Monoclinic BeHg2ZnSeTe3 from first principles

This crystal was derived from Hg3ZnSeTe3 (Pmm2; itself made from HgTe by substitution) by replacing 33.3% of the Hg by Be in an ordered pattern.

We optimised the atoms and lattice with plane-wave PBEsol in VASP, keeping the symmetry. For comparison we relaxed it with the hybrid HSE06 (VASP) and the machine-learned potential PET-MAD-S 1.6.

Computing times, on virtual CPUs of a shared Intel Xeon server
Method | k-points | One run
PBEsol (VASP) | 6×3×4 | not given
r2SCAN (GPAW) | 6×3×4 | 2.3 min on 4 CPUs
SCAN+rVV10 (VASP) | 6×3×4 | not given
B1WC (VASP) | 4×2×3 | not given
HSE06 (VASP) | 4×2×3 | not given
PET-MAD-S 1.6 | n/a | under 1 s on 1 CPU
One run is the wall time to compute the 8-atom cell from scratch, at fixed geometry with those k-points, plus any analysis of its bands, orbitals and charges, which differs between methods. Semilocal runs correct the energies, forces and stresses of B1WC (VASP) and HSE06 (VASP) for a coarse k-mesh, and a single run's time leaves them out.

Spin-orbit coupling is left out of the properties listed below, though the crystal holds Hg and Te. The HSE06 k-mesh is coarse, which can put its gap about 0.1 eV off.

The crystal is monoclinic (Pm). Its primitive cell in POSCAR format:
BeHg2ZnSeTe3
1.0
4.285 0 0
0 8.559 0.0156
0 0.0111 6.0888
Zn Se Te Be Hg
1 1 3 1 2
Direct
0.5 0.9837 0.5099
0 0.5245 0.2148
0.5 0.7582 0.8027
0.5 0.2492 0.7147
0 0.9695 0.2598
0 0.7399 0.0153
0.5 0.531 0.4769
0 0.244 0.0058

Property | Method and value
Band gap (eV) | PBEsol gives 0.25, HSE06 gives 1.03
Formation energy (eV/atom) | PBEsol gives −0.270, HSE06 gives −0.421, PET-MAD-S 1.6 gives −0.394
Volume per atom (Å³) | PBEsol gives 27.91, HSE06 gives 28.58, PET-MAD-S 1.6 gives 28.61
Bulk modulus (GPa) | PBEsol gives 49, PET-MAD-S 1.6 gives 46
Shear modulus (GPa) | PBEsol gives 20, PET-MAD-S 1.6 gives 20

The PBEsol gap is so narrow that the bands may be crossed or inverted.

At 0 K, PBEsol finds no imaginary vibration at the zone centre. Its PBEsol energy of mixing from Hg3ZnSeTe3 and Be3ZnSeTe3 in the Pmm2 structure is +14 meV/atom.